Relaxed structures: Zn3SSe2

One point defect at a time was put into Zn3SSe2: S-on-Se antisite (site 3 of 4); Se vacancy (site 4 of 4). The perfect cell has 36 atoms. Its lattice was held, and the atoms relaxed.

Zn3SSe2 (Cm), relaxed in HSE06:
{"group": "Cm", "cell": {"a": 14.693, "b": 3.962, "c": 9.448, "beta": 105.57}, "sites": [["S", "2a", 0.2378, 0.5, 0.5996], ["S", "2a", 0.4018, 0, 0.9277], ["Se", "2a", 0.0135, 0, 0.6558], ["Se", "2a", 0.0694, 0, 0.2635], ["Se", "2a", 0.1816, 0.5, 0.9837], ["Se", "2a", 0.3453, 0, 0.3204], ["Zn", "2a", 0.0514, 0.5, 0.1037], ["Zn", "2a", 0.1151, 0.5, 0.7171], ["Zn", "2a", 0.2227, 0, 0.4541], ["Zn", "2a", 0.2819, 0, 0.0519], ["Zn", "2a", 0.3853, 0.5, 0.7822], ["Zn", "2a", 0.4441, 0.5, 0.3902]]}

Zn3SSe2 (Cm), relaxed in r2SCAN+D3(BJ):
{"group": "Cm", "cell": {"a": 14.536, "b": 3.914, "c": 9.34, "beta": 105.7}, "sites": [["S", "2a", 0.2378, 0.5, 0.5996], ["S", "2a", 0.4018, 0, 0.9277], ["Se", "2a", 0.0134, 0, 0.6562], ["Se", "2a", 0.0692, 0, 0.2636], ["Se", "2a", 0.1816, 0.5, 0.9839], ["Se", "2a", 0.3451, 0, 0.3205], ["Zn", "2a", 0.0515, 0.5, 0.1033], ["Zn", "2a", 0.1153, 0.5, 0.7168], ["Zn", "2a", 0.2227, 0, 0.4543], ["Zn", "2a", 0.2822, 0, 0.0519], ["Zn", "2a", 0.3853, 0.5, 0.7822], ["Zn", "2a", 0.4442, 0.5, 0.3901]]}

A neutral S-on-Se antisite (site 3 of 4) in Zn3SSe2 (Cm), 36-atom cell, relaxed in HSE06:
36
Lattice="-2.5469 0 9.0985 -7.3465 -5.943 -0.0087 7.3465 -5.943 0.0087" pbc="T T T"
Zn 4.013 -7.924 0.474
Zn -3.341 -5.939 0.469
Zn 4.005 -3.966 0.478
Zn 0.491 -1.981 0.946
Zn 0.481 -9.843 0.996
Zn 0.481 -6.005 0.996
S 0.352 -7.924 2.395
Se -6.998 -5.93 2.392
Se 0.349 -3.975 2.401
Se -3.067 -9.89 2.91
Se -3.067 -5.958 2.91
Se -3.11 -1.981 2.911
Zn -1.731 -7.924 3.504
Zn -1.821 -3.958 3.548
Zn 5.525 -5.947 3.557
Zn 2.055 -7.924 4.083
Zn -5.222 -5.948 4.125
Zn 2.125 -3.957 4.134
S 1.96 -5.948 5.447
S -5.386 -3.957 5.438
S -5.379 -7.924 5.452
Se -1.462 -7.924 5.943
Se -8.82 -5.942 5.959
Se -1.474 -3.963 5.967
Zn -0.137 -9.904 6.532
Zn -0.137 -5.944 6.532
Zn -0.138 -1.981 6.527
Zn -3.672 -7.924 7.109
Zn 3.668 -5.941 7.123
Zn -3.679 -3.964 7.114
S -3.806 -1.981 8.439
S -3.798 -9.896 8.452
S -3.798 -5.952 8.452
Se -7.185 -7.924 8.946
Se 0.148 -5.95 8.966
Se -7.199 -3.954 8.957

A neutral S-on-Se antisite (site 3 of 4) in Zn3SSe2 (Cm), 36-atom cell, relaxed in PBEsol:
36
Lattice="-2.5285 0 8.9858 -7.2638 -5.8684 -0.0003 7.2638 -5.8684 0.0003" pbc="T T T"
Zn 3.972 -7.825 0.461
Zn -3.299 -5.864 0.465
Zn 3.965 -3.917 0.465
Zn 0.483 -1.956 0.929
Zn 0.473 -9.716 0.981
Zn 0.473 -5.933 0.981
S 0.345 -7.825 2.365
Se -6.922 -5.855 2.369
Se 0.341 -3.925 2.37
Se -3.039 -9.765 2.878
Se -3.039 -5.884 2.878
Se -3.082 -1.956 2.879
Zn -1.71 -7.825 3.46
Zn 5.46 -5.873 3.505
Zn -1.804 -3.908 3.505
Zn 2.024 -7.825 4.03
Zn -5.167 -5.873 4.082
Zn 2.097 -3.907 4.082
S -5.325 -7.825 5.388
S 1.933 -5.874 5.375
S -5.331 -3.906 5.374
Se -1.456 -7.825 5.872
Se -8.73 -5.868 5.897
Se -1.467 -3.913 5.897
Zn -0.138 -9.78 6.446
Zn -0.138 -5.869 6.446
Zn -0.139 -1.956 6.441
Zn -3.639 -7.825 7.023
Zn 3.617 -5.866 7.03
Zn -3.647 -3.915 7.029
S -3.766 -9.772 8.348
S -3.766 -5.877 8.348
S -3.773 -1.956 8.334
Se -7.115 -7.825 8.841
Se 0.134 -5.876 8.854
Se -7.13 -3.905 8.854

A neutral S-on-Se antisite (site 3 of 4) in Zn3SSe2 (Cm), 36-atom cell, relaxed in r2SCAN:
36
Lattice="-2.5431 0 9.0404 -7.3078 -5.9027 -0.0009 7.3078 -5.9027 0.0009" pbc="T T T"
Zn 3.994 -7.87 0.466
Zn -3.321 -5.899 0.468
Zn 3.987 -3.939 0.469
Zn 0.489 -1.968 0.937
Zn 0.479 -9.775 0.987
Zn 0.479 -5.966 0.987
S 0.346 -7.87 2.379
Se -6.965 -5.89 2.384
Se 0.342 -3.948 2.385
Se -3.056 -9.823 2.895
Se -3.056 -5.918 2.895
Se -3.099 -1.968 2.896
Zn -1.723 -7.87 3.481
Zn 5.493 -5.907 3.527
Zn -1.815 -3.931 3.526
Zn 2.039 -7.87 4.054
Zn -5.197 -5.908 4.104
Zn 2.11 -3.93 4.105
S -5.358 -7.87 5.422
S 1.943 -5.908 5.409
S -5.365 -3.93 5.408
Se -1.462 -7.87 5.905
Se -8.782 -5.902 5.93
Se -1.474 -3.936 5.931
Zn -0.141 -9.837 6.487
Zn -0.141 -5.903 6.487
Zn -0.142 -1.968 6.482
Zn -3.658 -7.87 7.064
Zn 3.642 -5.901 7.072
Zn -3.666 -3.937 7.071
S -3.788 -9.829 8.399
S -3.788 -5.912 8.399
S -3.796 -1.968 8.387
Se -7.157 -7.87 8.895
Se 0.137 -5.91 8.907
Se -7.171 -3.928 8.906

A neutral S-on-Se antisite (site 3 of 4) in Zn3SSe2 (Cm), 36-atom cell, relaxed in r2SCAN+D3(BJ):
36
Lattice="-2.5291 0 8.9912 -7.2681 -5.8708 -0.0011 7.2681 -5.8708 0.0011" pbc="T T T"
Zn 3.974 -7.828 0.464
Zn -3.302 -5.866 0.466
Zn 3.966 -3.918 0.467
Zn 0.486 -1.957 0.931
Zn 0.476 -9.721 0.981
Zn 0.476 -5.934 0.981
S 0.345 -7.828 2.366
Se -6.927 -5.858 2.37
Se 0.341 -3.927 2.371
Se -3.041 -9.769 2.88
Se -3.041 -5.886 2.88
Se -3.084 -1.957 2.881
Zn -1.713 -7.828 3.462
Zn 5.464 -5.875 3.508
Zn -1.804 -3.909 3.507
Zn 2.026 -7.828 4.032
Zn -5.169 -5.876 4.082
Zn 2.099 -3.909 4.083
S -5.328 -7.828 5.392
S 1.933 -5.876 5.379
S -5.335 -3.908 5.378
Se -1.455 -7.828 5.874
Se -8.736 -5.87 5.899
Se -1.467 -3.914 5.9
Zn -0.14 -1.957 6.446
Zn -0.139 -9.784 6.451
Zn -0.139 -5.871 6.451
Zn -3.638 -7.828 7.026
Zn 3.621 -5.869 7.034
Zn -3.647 -3.916 7.033
S -3.775 -1.957 8.34
S -3.767 -9.776 8.353
S -3.767 -5.88 8.353
Se -7.118 -7.828 8.846
Se 0.136 -5.878 8.859
Se -7.133 -3.906 8.858

A neutral Se vacancy (site 4 of 4) in Zn3SSe2 (Cm), 36-atom cell, relaxed in HSE06:
35
Lattice="-2.5469 0 9.0985 -7.3465 -5.943 -0.0087 7.3465 -5.943 0.0087" pbc="T T T"
Zn 3.925 -7.924 0.042
Zn -3.311 -5.945 0.534
Zn 4.035 -3.96 0.543
Zn 0.442 -9.916 1.031
Zn 0.442 -5.932 1.031
Zn 0.51 -1.981 1.006
Se 0.519 -7.924 2.477
Se -7.159 -5.99 2.458
Se 0.188 -3.915 2.467
Se -3.054 -10.021 2.962
Se -3.054 -5.827 2.962
Zn -1.753 -7.924 3.536
Zn 5.214 -6.435 3.577
Zn -2.133 -3.47 3.568
Zn 2.623 -7.924 4.069
Zn -5.257 -5.966 4.092
Zn 2.09 -3.938 4.101
S 2.039 -5.957 5.426
S -5.308 -3.948 5.417
S -5.373 -7.924 5.465
Se -8.811 -5.97 5.933
Se -1.465 -3.935 5.942
Se -1.456 -7.924 5.966
Zn -0.103 -9.915 6.442
Zn -0.103 -5.933 6.442
Zn -0.123 -1.981 6.576
Zn -3.668 -7.924 7.122
Zn 3.705 -5.906 7.126
Zn -3.641 -3.999 7.117
S -3.787 -1.981 8.428
S -3.797 -9.893 8.468
S -3.797 -5.955 8.468
Se 0.128 -5.896 8.942
Se -7.219 -4.009 8.934
Se -7.171 -7.924 9

A neutral Se vacancy (site 4 of 4) in Zn3SSe2 (Cm), 36-atom cell, relaxed in PBEsol:
35
Lattice="-2.5285 0 8.9858 -7.2638 -5.8684 -0.0003 7.2638 -5.8684 0.0003" pbc="T T T"
Zn 3.88 -7.825 0.047
Zn -3.269 -5.87 0.535
Zn 3.995 -3.91 0.535
Zn 0.432 -9.793 1.019
Zn 0.432 -5.856 1.019
Zn 0.502 -1.956 0.993
Se -7.105 -5.917 2.446
Se 0.159 -3.863 2.446
Se 0.531 -7.825 2.456
Se -3.019 -9.908 2.937
Se -3.019 -5.741 2.937
Zn -1.727 -7.825 3.487
Zn 5.12 -6.401 3.521
Zn -2.144 -3.38 3.521
Zn 2.645 -7.825 4.001
Zn -5.207 -5.894 4.045
Zn 2.057 -3.887 4.045
S 2.02 -5.889 5.343
S -5.244 -3.892 5.343
S -5.32 -7.825 5.401
Se -1.451 -7.825 5.894
Se -8.72 -5.895 5.86
Se -1.456 -3.886 5.861
Zn -0.095 -9.785 6.351
Zn -0.095 -5.864 6.351
Zn -0.125 -1.956 6.493
Zn -3.637 -7.825 7.037
Zn 3.658 -5.832 7.034
Zn -3.606 -3.948 7.034
S -3.751 -1.956 8.326
S -3.766 -9.768 8.365
S -3.766 -5.881 8.365
Se 0.107 -5.813 8.827
Se -7.157 -3.967 8.827
Se -7.102 -7.825 8.9

A neutral Se vacancy (site 4 of 4) in Zn3SSe2 (Cm), 36-atom cell, relaxed in r2SCAN:
35
Lattice="-2.5431 0 9.0404 -7.3078 -5.9027 -0.0009 7.3078 -5.9027 0.0009" pbc="T T T"
Zn 3.904 -7.87 0.025
Zn -3.29 -5.905 0.536
Zn 4.018 -3.933 0.537
Zn 0.438 -9.849 1.026
Zn 0.438 -5.892 1.026
Zn 0.508 -1.968 0.999
Se 0.524 -7.87 2.466
Se -7.137 -5.952 2.453
Se 0.171 -3.886 2.454
Se -3.042 -9.96 2.95
Se -3.042 -5.781 2.95
Zn -1.743 -7.87 3.51
Zn 5.161 -6.427 3.547
Zn -2.146 -3.411 3.546
Zn 2.649 -7.87 4.033
Zn -5.236 -5.927 4.069
Zn 2.071 -3.911 4.07
S -5.353 -7.87 5.435
S 2.025 -5.92 5.385
S -5.283 -3.917 5.384
Se -1.458 -7.87 5.928
Se -8.772 -5.93 5.901
Se -1.465 -3.908 5.902
Zn -0.104 -9.845 6.394
Zn -0.104 -5.895 6.394
Zn -0.126 -1.968 6.534
Zn -3.656 -7.87 7.078
Zn 3.681 -5.864 7.076
Zn -3.627 -3.974 7.075
S -3.787 -9.825 8.417
S -3.787 -5.916 8.417
S -3.775 -1.968 8.376
Se 0.115 -5.854 8.883
Se -7.193 -3.984 8.882
Se -7.143 -7.87 8.952

A neutral Se vacancy (site 4 of 4) in Zn3SSe2 (Cm), 36-atom cell, relaxed in r2SCAN+D3(BJ):
35
Lattice="-2.5291 0 8.9912 -7.2681 -5.8708 -0.0011 7.2681 -5.8708 0.0011" pbc="T T T"
Zn 3.885 -7.828 0.056
Zn -3.271 -5.874 0.535
Zn 3.997 -3.911 0.536
Zn 0.437 -9.798 1.021
Zn 0.437 -5.858 1.021
Zn 0.507 -1.957 0.993
Se -7.106 -5.92 2.444
Se 0.163 -3.865 2.445
Se 0.529 -7.828 2.457
Se -3.024 -9.909 2.937
Se -3.024 -5.747 2.937
Zn -1.73 -7.828 3.49
Zn 5.123 -6.403 3.517
Zn -2.145 -3.381 3.516
Zn 2.648 -7.828 3.995
Zn -5.211 -5.894 4.048
Zn 2.057 -3.891 4.049
S -5.251 -3.891 5.349
S -5.323 -7.828 5.405
S 2.017 -5.894 5.35
Se -1.451 -7.828 5.897
Se -8.726 -5.897 5.862
Se -1.458 -3.887 5.863
Zn -0.1 -9.791 6.356
Zn -0.1 -5.864 6.356
Zn -0.127 -1.957 6.497
Zn -3.636 -7.828 7.04
Zn 3.662 -5.834 7.039
Zn -3.606 -3.951 7.038
S -3.755 -1.957 8.336
S -3.766 -9.772 8.371
S -3.766 -5.884 8.371
Se 0.113 -5.82 8.837
Se -7.155 -3.965 8.836
Se -7.105 -7.828 8.903
